Relaxed structures: Pb4CdSe2Te3

In Pb4CdSe2Te3, every Pb atom was replaced by Sn or Eu. Each began in the structure of Pb4CdSe2Te3, and the atoms and the lattice relaxed within its symmetry.

Pb4CdSe2Te3 (R3m), relaxed in PBEsol (VASP):
{"group": "R3m", "cell": {"a": 4.401, "c": 53.627}, "sites": [["Cd", "3a", 0, 0, 0.8987], ["Pb", "3a", 0, 0, 0.101], ["Pb", "3a", 0, 0, 0.2989], ["Pb", "3a", 0, 0, 0.5065], ["Pb", "3a", 0, 0, 0.6954], ["Se", "3a", 0, 0, 0.2052], ["Se", "3a", 0, 0, 0.9971], ["Te", "3a", 0, 0, 0.3982], ["Te", "3a", 0, 0, 0.5954], ["Te", "3a", 0, 0, 0.8036]]}

Pb4CdSe2Te3 (R3m), relaxed in r2SCAN (VASP):
{"group": "R3m", "cell": {"a": 4.455, "c": 54.463}, "sites": [["Cd", "3a", 0, 0, 0.1011], ["Pb", "3a", 0, 0, 0.3044], ["Pb", "3a", 0, 0, 0.4936], ["Pb", "3a", 0, 0, 0.701], ["Pb", "3a", 0, 0, 0.899], ["Se", "3a", 0, 0, 0.0029], ["Se", "3a", 0, 0, 0.7951], ["Te", "3a", 0, 0, 0.1965], ["Te", "3a", 0, 0, 0.4045], ["Te", "3a", 0, 0, 0.6018]]}

Pb4CdSe2Te3 (R3m), relaxed in GAM (VASP):
{"group": "R3m", "cell": {"a": 4.613, "c": 59.963}, "sites": [["Cd", "3a", 0, 0, 0.9053], ["Pb", "3a", 0, 0, 0.1045], ["Pb", "3a", 0, 0, 0.3028], ["Pb", "3a", 0, 0, 0.5092], ["Pb", "3a", 0, 0, 0.6999], ["Se", "3a", 0, 0, 0.1995], ["Se", "3a", 0, 0, 0.9932], ["Te", "3a", 0, 0, 0.3948], ["Te", "3a", 0, 0, 0.5916], ["Te", "3a", 0, 0, 0.7993]]}

Sn4CdSe2Te3 (R3m), relaxed in PBEsol (VASP):
{"group": "R3m", "cell": {"a": 4.33, "c": 52.244}, "sites": [["Cd", "3a", 0, 0, 0.8983], ["Se", "3a", 0, 0, 0.2039], ["Se", "3a", 0, 0, 0.9979], ["Sn", "3a", 0, 0, 0.1005], ["Sn", "3a", 0, 0, 0.2998], ["Sn", "3a", 0, 0, 0.5055], ["Sn", "3a", 0, 0, 0.6953], ["Te", "3a", 0, 0, 0.3981], ["Te", "3a", 0, 0, 0.5974], ["Te", "3a", 0, 0, 0.8032]]}

Sn4CdSe2Te3 (R3m), relaxed in r2SCAN (VASP):
{"group": "R3m", "cell": {"a": 4.371, "c": 53.683}, "sites": [["Cd", "3a", 0, 0, 0.1042], ["Se", "3a", 0, 0, 0.0001], ["Se", "3a", 0, 0, 0.7943], ["Sn", "3a", 0, 0, 0.3056], ["Sn", "3a", 0, 0, 0.4962], ["Sn", "3a", 0, 0, 0.7013], ["Sn", "3a", 0, 0, 0.9009], ["Te", "3a", 0, 0, 0.1958], ["Te", "3a", 0, 0, 0.401], ["Te", "3a", 0, 0, 0.6005]]}

Sn4CdSe2Te3 (R3m), relaxed in GAM (VASP) (doubtful: it relaxed to a cell whose proportions differ from the given one's by over 8%):
{"group": "R3m", "cell": {"a": 4.468, "c": 64.619}, "sites": [["Cd", "3a", 0, 0, 0.1108], ["Se", "3a", 0, 0, 0.7893], ["Se", "3a", 0, 0, 0.9952], ["Sn", "3a", 0, 0, 0.308], ["Sn", "3a", 0, 0, 0.5011], ["Sn", "3a", 0, 0, 0.7049], ["Sn", "3a", 0, 0, 0.905], ["Te", "3a", 0, 0, 0.1928], ["Te", "3a", 0, 0, 0.3965], ["Te", "3a", 0, 0, 0.5965]]}

Sn4CdSe2Te3 (R3m), held on the lattice of Pb4CdSe2Te3, relaxed in HSE06 (VASP):
{"group": "R3m", "cell": {"a": 4.445, "c": 54.289}, "sites": [["Cd", "3a", 0, 0, 0.1066], ["Se", "3a", 0, 0, 0.7926], ["Se", "3a", 0, 0, 0.9985], ["Sn", "3a", 0, 0, 0.3065], ["Sn", "3a", 0, 0, 0.4977], ["Sn", "3a", 0, 0, 0.7022], ["Sn", "3a", 0, 0, 0.9021], ["Te", "3a", 0, 0, 0.1951], ["Te", "3a", 0, 0, 0.3994], ["Te", "3a", 0, 0, 0.5992]]}

Sn4CdSe2Te3 (R3m), held on the lattice of Pb4CdSe2Te3, relaxed in PBEsol (VASP):
{"group": "R3m", "cell": {"a": 4.401, "c": 53.628}, "sites": [["Cd", "3a", 0, 0, 0.1035], ["Se", "3a", 0, 0, 0.0007], ["Se", "3a", 0, 0, 0.7947], ["Sn", "3a", 0, 0, 0.3055], ["Sn", "3a", 0, 0, 0.4956], ["Sn", "3a", 0, 0, 0.7011], ["Sn", "3a", 0, 0, 0.9005], ["Te", "3a", 0, 0, 0.196], ["Te", "3a", 0, 0, 0.4016], ["Te", "3a", 0, 0, 0.6008]]}

Sn4CdSe2Te3 (R3m), held on the lattice of Pb4CdSe2Te3, relaxed in r2SCAN (VASP):
{"group": "R3m", "cell": {"a": 4.455, "c": 54.464}, "sites": [["Cd", "3a", 0, 0, 0.8934], ["Se", "3a", 0, 0, 0.0014], ["Se", "3a", 0, 0, 0.2075], ["Sn", "3a", 0, 0, 0.0979], ["Sn", "3a", 0, 0, 0.2978], ["Sn", "3a", 0, 0, 0.5025], ["Sn", "3a", 0, 0, 0.6935], ["Te", "3a", 0, 0, 0.4006], ["Te", "3a", 0, 0, 0.6003], ["Te", "3a", 0, 0, 0.8051]]}

Sn4CdSe2Te3 (R3m), held on the lattice of Pb4CdSe2Te3, relaxed in GAM (VASP):
{"group": "R3m", "cell": {"a": 4.613, "c": 59.929}, "sites": [["Cd", "3a", 0, 0, 0.1109], ["Se", "3a", 0, 0, 0.7899], ["Se", "3a", 0, 0, 0.9956], ["Sn", "3a", 0, 0, 0.3078], ["Sn", "3a", 0, 0, 0.5007], ["Sn", "3a", 0, 0, 0.7041], ["Sn", "3a", 0, 0, 0.9042], ["Te", "3a", 0, 0, 0.1934], ["Te", "3a", 0, 0, 0.3967], ["Te", "3a", 0, 0, 0.5968]]}
